Trigonal In2GaB2N5 from first principles

The starting structure is that of BN (F-43m), with 1/5 of the B replaced by Ga and 2/5 of the B replaced by In in one ordered arrangement.

VASP relaxed the cell in r2SCAN, with PBE PAW potentials (B, N, Ga_d, In_d), a 520 eV cutoff, Gaussian smearing of 0.02 eV. That geometry also served for the hybrid HSE06 (VASP). A copy was also relaxed with PBEsol (VASP).

Computing times, on virtual CPUs of a shared Intel Xeon server
Method | k-points | One run
r2SCAN (VASP) | 8×8×8 | 4.1 min on 2 CPUs
PBEsol (VASP) | 8×8×8 | 3.7 min on 1 CPU
MS0 (VASP) | 8×8×8 | 6.8 min on 1 CPU
LAK (VASP) | 8×8×8 | 9.1 min on 1 CPU
HSE06 (VASP) | 5×5×5 | 42 min on 16 CPUs
One run is the wall time to compute the 10-atom cell from scratch, at fixed geometry with those k-points, plus any analysis of its bands, orbitals and charges, which differs between methods. Semilocal runs correct the energies, forces and stresses of HSE06 (VASP) for a coarse k-mesh, and a single run's time leaves them out.

A machine-learned potential finds that this structure, once disturbed, distorts and gains at least 343 meV per atom. The HSE06 k-mesh is coarse, which can put its gap about 0.05 eV off.

The crystal is trigonal (R3m). Its primitive cell in fractional coordinates:
a, b, c = 3.103, 3.103, 13.059 Å; α, β, γ = 96.82°, 96.82°, 60°
B 0.2038 0.2038 0.6115
B 0.5897 0.5897 0.7692
N 0.3517 0.3517 0.0552
N 0.7524 0.7524 0.2571
N 0.1663 0.1663 0.499
N 0.5515 0.5515 0.6545
N 0.9364 0.9364 0.8093
Ga 0.3999 0.3999 0.1996
In 0.9915 0.9915 0.9744
In 0.8067 0.8067 0.4201

In has 4 N at 2.06 to 2.14 Å; Ga has 4 N at 1.87 to 1.94 Å; B has 4 N at 1.45 to 1.88 Å.

Property | r2SCAN | HSE06 | PBEsol
Band gap (eV) | 0.78 | 1.58 | 0.46
Formation energy (eV/atom) | −0.095 | n/a | −0.082
Volume per atom (Å³) | 10.79 | n/a | 10.65
Harmonic-mean electron mass (m_e) | 0.189 | n/a | 0.155
Harmonic-mean hole mass (m_e) | 0.45 | n/a | 0.37

In r2SCAN the gap is direct; the valence edge is mainly N p.

At 0 K, the machine-learned potential PET-OMat-S finds it unstable, with imaginary vibration at the zone centre (down to 41i cm⁻¹).